Relaxed structures: Ca2GeP2

One point defect at a time was put into Ca2GeP2: P vacancy (5-fold site); Ge vacancy; Ca-on-Ge antisite. The perfect cell has 30 atoms. Its lattice was held, and the atoms relaxed.

A neutral P vacancy (5-fold site) in Ca2GeP2 (Cmc21), 30-atom cell, relaxed in r2SCAN:
29
Lattice="-3.8159 0 6.2039 -7.6318 0 -6.2039 5.7239 -9.4992 0" pbc="T T T"
Ge -4.038 -7.099 -5.008
P -1.908 -6.035 -4.383
Ca -3.748 -3.736 -4.372
P -5.711 -1.661 -4.253
Ca -1.971 -8.784 -3.136
Ge -5.702 -2.134 -1.939
Ge -1.938 -2.137 -1.885
P -7.61 -3.601 -1.411
P -3.831 -3.622 -1.403
P 0.008 -3.559 -1.351
Ca -1.889 -5.818 -1.229
P -3.84 -7.956 -1.082
P -0.009 -8.003 -1.101
Ca -5.744 -5.816 -1.015
Ca 0.002 -0.666 0.009
Ca -7.612 -0.642 -0.012
Ca -3.816 -0.556 0.032
Ge 0.176 -7.153 1.127
Ge -3.803 -7.417 1.217
P -1.891 -6.017 1.741
Ca -3.811 -3.737 1.844
Ca -0.058 -3.727 1.809
P -5.719 -1.533 2.024
P -1.912 -1.529 2.023
Ca -1.872 -8.827 3.074
Ca 1.884 -8.846 3.115
Ge -1.884 -2.137 4.307
Ca -1.902 -5.81 4.826
P 0.015 -7.984 5.173

A neutral P vacancy (5-fold site) in Ca2GeP2 (Cmc21), 30-atom cell, relaxed in PBEsol:
29
Lattice="-3.7973 0 6.1338 -7.5945 0 -6.1338 5.6959 -9.3568 0" pbc="T T T"
Ge -4.057 -6.999 -4.946
P -1.921 -5.947 -4.314
Ca -3.74 -3.674 -4.311
P -5.683 -1.604 -4.222
Ca -1.967 -8.673 -3.108
Ge -5.672 -2.077 -1.904
Ge -1.926 -2.092 -1.859
P -3.812 -3.563 -1.353
P -7.575 -3.535 -1.354
P 0.007 -3.511 -1.306
Ca -1.879 -5.733 -1.21
P -0.003 -7.889 -1.128
P -3.824 -7.845 -1.093
Ca -5.719 -5.731 -1.007
Ca -7.574 -0.614 -0.018
Ca -0.002 -0.642 0.009
Ca -3.798 -0.535 0.031
Ge 0.216 -7.055 1.104
Ge -3.786 -7.312 1.213
P -1.857 -5.932 1.735
Ca -3.793 -3.696 1.825
Ca -0.043 -3.669 1.804
P -5.689 -1.513 1.97
P -1.905 -1.51 1.971
Ca -1.852 -8.71 3.028
Ca 1.873 -8.76 3.087
Ge -1.882 -2.092 4.264
Ca -1.891 -5.712 4.752
P 0.011 -7.872 5.094

A neutral Ge vacancy in Ca2GeP2 (Cmc21), 30-atom cell, relaxed in r2SCAN:
29
Lattice="-3.8159 0 6.2039 -7.6318 0 -6.2039 5.7239 -9.4992 0" pbc="T T T"
Ge -3.827 -7.372 -5.029
P -1.901 -5.978 -4.451
Ca -3.908 -3.578 -4.264
P -5.727 -1.244 -4.217
Ca -1.907 -8.867 -3.122
Ge -1.888 -2.254 -1.925
P 0.011 -3.547 -1.356
Ca -5.75 -5.657 -1.27
Ca -1.899 -5.747 -1.254
P -3.758 -3.488 -1.28
P -3.831 -7.876 -1.181
Ca 1.915 -5.776 -1.216
P -7.712 -3.495 -1.244
P -0.001 -8.107 -1.06
Ca -7.636 -0.794 -0.065
Ca -3.817 -0.804 -0.051
Ca 0.019 -0.701 -0.046
Ge -3.826 -7.353 1.067
Ge 0.011 -7.422 1.194
P -1.908 -6.035 1.777
P 1.889 -5.963 1.787
Ca -3.788 -3.735 1.781
Ca 0.096 -3.559 2.017
P -5.7 -1.548 2.023
P -1.916 -1.532 2.023
Ca -1.91 -8.885 3.086
Ca 1.9 -8.847 3.092
Ge -1.92 -2.241 4.28
P 0.005 -7.968 5.121

A neutral Ge vacancy in Ca2GeP2 (Cmc21), 30-atom cell, relaxed in PBEsol:
29
Lattice="-3.7973 0 6.1338 -7.5945 0 -6.1338 5.6959 -9.3568 0" pbc="T T T"
Ge -3.806 -7.274 -4.97
P -1.897 -5.878 -4.377
Ca -3.885 -3.535 -4.221
P -5.698 -1.237 -4.173
Ca -1.899 -8.747 -3.088
Ge -1.885 -2.209 -1.896
P 0.013 -3.499 -1.31
P -3.769 -3.426 -1.255
P -3.812 -7.774 -1.185
Ca -1.899 -5.658 -1.23
Ca 1.912 -5.683 -1.202
Ca -5.719 -5.586 -1.242
P -7.647 -3.435 -1.224
P -0.002 -7.97 -1.082
Ca -7.596 -0.759 -0.069
Ca -3.821 -0.771 -0.064
Ca 0.024 -0.679 -0.051
Ge -3.803 -7.274 1.081
Ge 0.013 -7.315 1.182
P -1.893 -5.927 1.783
P 1.886 -5.876 1.795
Ca -3.772 -3.681 1.773
Ca 0.088 -3.525 1.98
P -5.675 -1.511 1.981
P -1.909 -1.499 1.964
Ca -1.899 -8.758 3.048
Ca 1.897 -8.734 3.05
Ge -1.905 -2.192 4.229
P 0.006 -7.862 5.033

A neutral Ca-on-Ge antisite in Ca2GeP2 (Cmc21), 30-atom cell, relaxed in r2SCAN:
30
Lattice="-3.8159 0 6.2039 -7.6318 0 -6.2039 5.7239 -9.4992 0" pbc="T T T"
Ge -3.845 -7.347 -5.027
P -1.904 -5.958 -4.457
Ca -3.883 -3.624 -4.414
P -5.813 -1.452 -4.091
Ca -1.951 -8.833 -3.181
Ge -1.85 -2.14 -2.098
P 0.015 -3.532 -1.457
P -3.606 -3.56 -1.362
Ca -5.798 -1.974 -1.419
Ca 1.833 -5.862 -1.265
Ca -1.862 -5.786 -1.286
Ca -5.725 -5.727 -1.3
P -7.802 -3.764 -1.27
P -3.853 -7.847 -1.186
P -0.002 -8.341 -1.048
Ca 0.028 -0.787 -0.041
Ca -3.393 -0.536 0.096
Ca -8.075 -0.364 0.155
Ge -3.807 -7.335 1.141
Ge -0.001 -7.467 1.23
P -1.876 -5.965 1.717
P 1.859 -5.967 1.711
Ca -3.771 -3.693 1.724
P -5.713 -1.512 1.742
Ca 0.014 -3.713 1.933
P -1.858 -1.562 2.078
Ca -1.859 -8.865 3.109
Ca 1.881 -8.864 3.129
Ge -1.83 -2.202 4.356
P 0.038 -7.91 5.092

A neutral Ca-on-Ge antisite in Ca2GeP2 (Cmc21), 30-atom cell, relaxed in PBEsol:
30
Lattice="-3.7973 0 6.1338 -7.5945 0 -6.1338 5.6959 -9.3568 0" pbc="T T T"
Ge -3.825 -7.24 -4.97
P -1.896 -5.857 -4.384
Ca -3.861 -3.575 -4.354
P -5.791 -1.431 -4.048
Ca -1.948 -8.711 -3.143
Ge -1.839 -2.092 -2.09
P 0.011 -3.483 -1.422
Ca -5.766 -1.94 -1.393
Ca -1.847 -5.708 -1.257
Ca -5.693 -5.639 -1.279
P -3.587 -3.508 -1.331
P -3.836 -7.737 -1.194
Ca 1.818 -5.778 -1.242
P -7.761 -3.711 -1.229
P -0.006 -8.223 -1.055
Ca 0.026 -0.745 -0.051
Ca -3.377 -0.526 0.071
Ca -8.033 -0.371 0.142
Ge -3.791 -7.234 1.139
Ge -0.002 -7.372 1.224
P -1.868 -5.87 1.734
P 1.85 -5.872 1.721
Ca -3.753 -3.638 1.71
P -5.685 -1.464 1.689
Ca 0.013 -3.659 1.905
P -1.846 -1.532 2.028
Ca -1.854 -8.742 3.068
Ca 1.88 -8.743 3.08
Ge -1.823 -2.159 4.304
P 0.043 -7.79 5.001
